Relaxed structures: RuRh3Co2

Films of RuRh3Co2 with (11-20) faces were cut to different thicknesses. Each has the bulk's composition, and bare surfaces. The in-plane lattice was held at the bulk's, and all atoms relaxed.

RuRh3Co2 (P3m1), spin-polarized, relaxed in r2SCAN:
{"group": "P3m1", "cell": {"a": 2.659, "c": 12.605}, "sites": [["Co", "1a", 0, 0, 0.593], ["Co", "1c", "2/3", "1/3", 0.7433], ["Rh", "1a", 0, 0, 0.2524], ["Rh", "1c", "2/3", "1/3", 0.0759], ["Rh", "1c", "2/3", "1/3", 0.4294], ["Ru", "1a", 0, 0, 0.906]]}

RuRh3Co2 (P3m1), spin-polarized, relaxed in PBEsol:
{"group": "P3m1", "cell": {"a": 2.643, "c": 12.48}, "sites": [["Co", "1a", 0, 0, 0.5931], ["Co", "1c", "2/3", "1/3", 0.7439], ["Rh", "1a", 0, 0, 0.2532], ["Rh", "1c", "2/3", "1/3", 0.0757], ["Rh", "1c", "2/3", "1/3", 0.4298], ["Ru", "1a", 0, 0, 0.9042]]}

The (11-20) surface of RuRh3Co2 (P3m1), 4.0 Å film, spin-polarized, relaxed in r2SCAN:
18
Lattice="12.6053 0 0 0 4.606 0 0 0 15.6433" pbc="T T F"
Rh 9.417 2.35 6.529
Rh 7.236 3.769 6.501
Rh 11.623 3.802 6.514
Ru 1.145 2.405 6.605
Co 5.172 2.413 6.661
Co 3.226 3.717 6.68
Rh 9.421 0.05 7.822
Ru 1.141 0.08 7.822
Co 3.239 1.49 7.822
Rh 7.205 1.458 7.822
Rh 11.602 1.481 7.822
Co 5.203 4.588 7.822
Ru 1.145 2.405 9.039
Co 5.172 2.413 8.982
Co 3.226 3.717 8.963
Rh 9.417 2.35 9.115
Rh 7.236 3.769 9.143
Rh 11.623 3.802 9.129

The (11-20) surface of RuRh3Co2 (P3m1), 4.0 Å film, spin-polarized, relaxed in PBEsol:
18
Lattice="12.4803 0 0 0 4.5784 0 0 0 15.6433" pbc="T T F"
Ru 1.155 2.359 6.613
Rh 9.336 2.395 6.587
Rh 7.159 3.743 6.579
Rh 11.522 3.742 6.576
Co 5.109 2.407 6.69
Co 3.168 3.676 6.679
Ru 1.186 0.102 7.822
Co 5.075 0.053 7.822
Rh 9.326 0.115 7.822
Co 3.224 1.429 7.822
Rh 7.111 1.427 7.822
Rh 11.504 1.434 7.822
Ru 1.155 2.359 9.031
Co 5.109 2.407 8.954
Co 3.168 3.676 8.964
Rh 9.336 2.395 9.056
Rh 7.159 3.743 9.064
Rh 11.522 3.742 9.068

The (11-20) surface of RuRh3Co2 (P3m1), 5.3 Å film, spin-polarized, relaxed in r2SCAN:
24
Lattice="12.6053 0 0 0 4.606 0 0 0 16.965" pbc="T T F"
Rh 9.434 2.337 6.501
Rh 7.207 3.793 6.503
Rh 11.634 3.824 6.491
Ru 1.147 2.329 6.552
Co 5.181 2.409 6.773
Co 3.213 3.75 6.804
Ru 1.106 0.027 7.821
Co 5.204 0.036 7.802
Rh 9.436 0.004 7.753
Co 3.211 1.506 7.785
Rh 7.262 1.495 7.762
Rh 11.597 1.521 7.764
Ru 1.106 2.33 9.144
Co 5.204 2.339 9.163
Rh 9.436 2.307 9.212
Co 3.211 3.809 9.18
Rh 7.262 3.798 9.203
Rh 11.597 3.824 9.201
Co 5.181 0.106 10.192
Co 3.213 1.447 10.161
Ru 1.147 0.026 10.413
Rh 9.434 0.034 10.464
Rh 7.207 1.49 10.462
Rh 11.634 1.521 10.474

The (11-20) surface of RuRh3Co2 (P3m1), 5.3 Å film, spin-polarized, relaxed in PBEsol:
24
Lattice="12.4803 0 0 0 4.5784 0 0 0 16.965" pbc="T T F"
Rh 9.346 2.309 6.536
Rh 7.169 3.77 6.546
Rh 11.503 3.808 6.485
Ru 1.133 2.361 6.64
Co 5.135 2.432 6.836
Co 3.17 3.652 6.834
Rh 9.347 0.039 7.788
Ru 1.104 0.053 7.786
Co 5.125 0.083 7.788
Co 3.182 1.41 7.795
Rh 7.189 1.471 7.813
Rh 11.479 1.504 7.815
Ru 1.104 2.342 9.179
Rh 9.347 2.328 9.177
Co 5.125 2.372 9.177
Co 3.182 3.699 9.17
Rh 7.189 3.76 9.152
Rh 11.479 3.793 9.15
Co 5.135 0.143 10.129
Co 3.17 1.363 10.131
Ru 1.133 0.072 10.325
Rh 9.346 0.02 10.429
Rh 7.169 1.48 10.419
Rh 11.503 1.519 10.48

The (11-20) surface of RuRh3Co2 (P3m1), 6.6 Å film, spin-polarized, relaxed in r2SCAN:
30
Lattice="12.6053 0 0 0 4.606 0 0 0 18.2866" pbc="T T F"
Rh 9.426 2.343 6.55
Rh 7.186 3.79 6.532
Rh 11.652 3.816 6.524
Ru 1.18 2.33 6.569
Co 5.155 2.368 6.763
Co 3.237 3.785 6.758
Rh 9.434 0.014 7.747
Rh 11.628 1.503 7.748
Ru 1.156 0.042 7.791
Rh 7.217 1.478 7.77
Co 5.167 0.031 7.874
Co 3.206 1.545 7.866
Ru 1.105 2.326 9.143
Co 5.199 2.325 9.143
Rh 9.447 2.279 9.143
Co 3.192 3.815 9.143
Rh 7.238 3.814 9.143
Rh 11.613 3.837 9.143
Co 5.167 0.031 10.413
Co 3.206 1.545 10.421
Ru 1.156 0.042 10.495
Rh 9.434 0.014 10.54
Rh 7.217 1.478 10.517
Rh 11.628 1.503 10.538
Co 5.155 2.368 11.524
Co 3.237 3.785 11.528
Ru 1.18 2.33 11.717
Rh 9.426 2.343 11.737
Rh 7.186 3.79 11.754
Rh 11.652 3.816 11.763

The (11-20) surface of RuRh3Co2 (P3m1), 6.6 Å film, spin-polarized, relaxed in PBEsol:
30
Lattice="12.4803 0 0 0 4.5784 0 0 0 18.2866" pbc="T T F"
Rh 11.525 3.802 6.529
Ru 1.197 2.341 6.608
Rh 9.325 2.317 6.557
Rh 7.12 3.777 6.573
Co 5.09 2.372 6.791
Co 3.2 3.724 6.778
Ru 1.151 0.049 7.79
Rh 9.332 0.027 7.752
Rh 7.158 1.48 7.781
Rh 11.505 1.501 7.761
Co 5.1 0.066 7.891
Co 3.187 1.455 7.9
Ru 1.124 2.272 9.143
Co 5.131 2.324 9.143
Rh 9.345 2.286 9.143
Co 3.158 3.768 9.143
Rh 7.164 3.801 9.143
Rh 11.502 3.826 9.143
Co 5.1 0.066 10.395
Co 3.187 1.455 10.387
Ru 1.151 0.049 10.497
Rh 9.332 0.027 10.535
Rh 7.158 1.48 10.505
Rh 11.505 1.501 10.525
Co 5.09 2.372 11.496
Co 3.2 3.724 11.508
Ru 1.197 2.341 11.678
Rh 9.325 2.317 11.73
Rh 7.12 3.777 11.714
Rh 11.525 3.802 11.757

The (11-20) surface of RuRh3Co2 (P3m1), 7.9 Å film, spin-polarized, relaxed in r2SCAN:
36
Lattice="12.6053 0 0 0 4.606 0 0 0 19.6083" pbc="T T F"
Rh 7.185 3.811 6.52
Rh 11.624 3.805 6.528
Ru 1.185 2.325 6.568
Rh 9.431 2.336 6.557
Co 5.175 2.394 6.801
Co 3.239 3.756 6.809
Ru 1.16 0.03 7.8
Rh 9.419 0.038 7.767
Rh 7.216 1.489 7.791
Rh 11.638 1.487 7.768
Co 5.156 0.053 7.889
Co 3.226 1.526 7.872
Ru 1.141 2.307 9.134
Rh 9.437 2.296 9.112
Rh 7.221 3.82 9.119
Rh 11.618 3.826 9.104
Co 5.169 2.331 9.208
Co 3.208 3.823 9.204
Co 5.169 0.028 10.401
Co 3.208 1.52 10.404
Ru 1.141 0.004 10.474
Rh 7.221 1.517 10.489
Rh 11.618 1.523 10.505
Rh 9.437 4.599 10.496
Co 5.156 2.356 11.719
Co 3.226 3.829 11.736
Ru 1.16 2.333 11.808
Rh 9.419 2.341 11.841
Rh 7.216 3.792 11.817
Rh 11.638 3.79 11.841
Co 5.175 0.091 12.808
Co 3.239 1.453 12.799
Ru 1.185 0.022 13.04
Rh 9.431 0.033 13.052
Rh 7.185 1.508 13.089
Rh 11.624 1.502 13.08

The (11-20) surface of RuRh3Co2 (P3m1), 7.9 Å film, spin-polarized, relaxed in PBEsol:
36
Lattice="12.4803 0 0 0 4.5784 0 0 0 19.6083" pbc="T T F"
Rh 11.528 3.784 6.523
Ru 1.212 2.324 6.6
Rh 9.327 2.324 6.566
Rh 7.123 3.768 6.579
Co 5.085 2.385 6.836
Co 3.202 3.725 6.817
Ru 1.16 0.042 7.797
Rh 9.329 0.043 7.78
Rh 7.144 1.472 7.812
Rh 11.523 1.49 7.768
Co 5.089 0.062 7.904
Co 3.186 1.473 7.926
Ru 1.142 2.294 9.134
Rh 9.345 2.296 9.121
Rh 7.15 3.799 9.125
Rh 11.512 3.823 9.109
Co 5.102 2.316 9.207
Co 3.165 3.785 9.196
Co 5.102 0.027 10.401
Co 3.165 1.496 10.412
Ru 1.142 0.005 10.474
Rh 9.345 0.007 10.487
Rh 7.15 1.51 10.484
Rh 11.512 1.534 10.5
Co 5.089 2.351 11.704
Co 3.186 3.762 11.682
Ru 1.16 2.332 11.812
Rh 9.329 2.332 11.828
Rh 7.144 3.761 11.797
Rh 11.523 3.779 11.84
Co 5.085 0.096 12.772
Co 3.202 1.435 12.792
Ru 1.212 0.035 13.008
Rh 9.327 0.034 13.042
Rh 7.123 1.479 13.029
Rh 11.528 1.495 13.085
